Nb3CoNi2Si3 (P3m1)

Nb3CoNi2Si3 was modelled from V3CoNi2Si3 (P3m1; itself made from NiSi2 by substitution) by replacing V by Nb.

The geometry is from r2SCAN (VASP, 500 eV cutoff) under symmetry constraints. Single-point runs followed with RPA@r2SCAN (VASP). Values from PBEsol (VASP) and the machine-learned potential SevenNet-0 follow a separate relaxation.

Computing times, on virtual CPUs of a shared Intel Xeon server
Method | k-points | One run
r2SCAN (VASP) | 10×10×3 | not given
r2SCAN (GPAW) | 10×10×3 | 12 min on 8 CPUs
PBEsol (VASP) | 10×10×3 | not given
MN15-L (VASP) | 10×10×3 | not given
RPA@r2SCAN (VASP) | n/a | not given
SevenNet-0 | n/a | under 1 s on 1 CPU
One run is the wall time to compute the 9-atom cell from scratch, at fixed geometry with those k-points, plus any analysis of its bands, orbitals and charges, which differs between methods. The RPA's time for a cell covers about twenty starts of its program, on the primitive cell and several k-meshes, which count as one run.

The properties listed below are for a state with no moment on Co or Ni. The RPA's numerical error is about 5 meV per atom in a crystal with a clear gap and 15 in one without, or at times three times that, so it doesn't resolve smaller differences. Its formation energies count from magnetic elements whose own energies can be 0.1 to 0.2 eV per atom off. The density of states is a broadened average over interpolated bands, and can be 20% or more from the value at the Fermi level itself.

Trigonal, P3m1 (No. 156), with a = 3.818 Å, c = 10.659 Å
Si 1a (0, 0, 0.2724), 1c (2/3, 1/3, 0.5622), 1b (1/3, 2/3, 0.4164)
Nb 1a (0, 0, 0.7355), 1c (2/3, 1/3, 0.1094), 1b (1/3, 2/3, 0.9030)
Co 1c (2/3, 1/3, 0.3421)
Ni 1a (0, 0, 0.0283), 1b (1/3, 2/3, 0.6308)

At 0 K, SevenNet-0 finds it unstable against strain.

Property | Method and value
Formation energy (eV/atom) | r2SCAN gives −0.133, PBEsol gives −0.189, RPA@r2SCAN gives −0.044, SevenNet-0 gives −0.171
Volume per atom (Å³) | r2SCAN gives 14.95, PBEsol gives 14.77, SevenNet-0 gives 15.21
Density of states at E_F (states/eV per atom) | r2SCAN gives 0.45, PBEsol gives 0.48

It has no band gap in r2SCAN, and the states at the Fermi level are mainly Nb d and Ni d.